Computed properties of Ir2Pb3 (P-3m1)

This crystal was modelled from Ir2In3 (P-3m1) by replacing In by Pb.

The geometry is from r2SCAN (our DFT code, 500 eV cutoff) under symmetry constraints. Single-point runs followed with the hybrid HISS+SOC (our DFT code). Values from the hybrid HSE06 (our DFT code) and PBEsol (our DFT code) follow a separate relaxation.

Computing times, on virtual CPUs of a shared AMD EPYC server
Method | k-points | One run
r2SCAN (our DFT code) | 10×10×7 | 43 s on 1 CPU
r2SCAN (VASP) | 10×10×7 | not given
PBEsol (our DFT code) | 10×10×7 | 34 s on 1 CPU
LAK (VASP) | 10×10×7 | not given
OFR2 (VASP) | 10×10×7 | not given
HISS+SOC (our DFT code) | 10×10×7 | 3.1 min on 16 CPUs
HSE06 (our DFT code) | 10×10×7 | 64 s on 8 CPUs
RPA@r2SCAN (VASP) | n/a | not given
One run is the wall time to compute the 5-atom cell from scratch, at fixed geometry with those k-points, plus any analysis of its bands, orbitals and charges, which differs between methods. The RPA's time for a cell covers about twenty starts of its program, on the primitive cell and several k-meshes, which count as one run.

HSE06 tends to make a metal's bands too wide and its moments too large, so a GGA is often nearer to measurement. HISS+SOC tends to make a metal's bands too wide and its moments too large, so a GGA is often nearer to measurement. HISS is a doubly range-separated hybrid on PBE, with exact exchange only at middle range. The density of states is a broadened average over interpolated bands, and can be 20% or more from the value at the Fermi level itself.

The crystal is trigonal (P-3m1). Its primitive cell in JSON:
{"lattice_angstrom": [[4.6004, 0.0, 0.0], [-2.3002, 3.9841, 0.0], [0.0, 0.0, 6.0989]], "species": ["Pb", "Pb", "Pb", "Ir", "Ir"], "fractional": [[0.0, 0.0, 0.0], [0.3333, 0.6667, 0.6545], [0.6667, 0.3333, 0.3455], [0.3333, 0.6667, 0.1724], [0.6667, 0.3333, 0.8276]]}

Formation energy (eV/atom): r2SCAN gives 0.271, HSE06 gives 0.236, PBEsol gives 0.329
Volume per atom (Å³): r2SCAN gives 22.36, HSE06 gives 21.86, PBEsol gives 21.87
Bulk modulus (GPa): PBEsol gives 116
Density of states within 0.4 eV of E_F (states/eV per atom): r2SCAN gives 0.47, HSE06 gives 0.35, PBEsol gives 0.47, HISS+SOC gives 0.42
Shear modulus (GPa): PBEsol gives 25
Debye temperature from elasticity (K): PBEsol gives 154

It has no band gap in r2SCAN. It has none in HISS+SOC or HSE06 either. Local-orbital optB88-vdW in the program CP2K disagrees on the formation energy, giving 0.487 eV/atom.

At 0 K, PBEsol finds no imaginary vibration at the zone centre. In r2SCAN it is unstable against its elements. The RPA's numerical error is about 5 meV per atom in a crystal with a clear gap and 15 in one without, or at times three times that, so it doesn't resolve smaller differences. In RPA@r2SCAN (VASP), at the r2SCAN geometry, this crystal's formation energy from the elements is 0.284 eV/atom.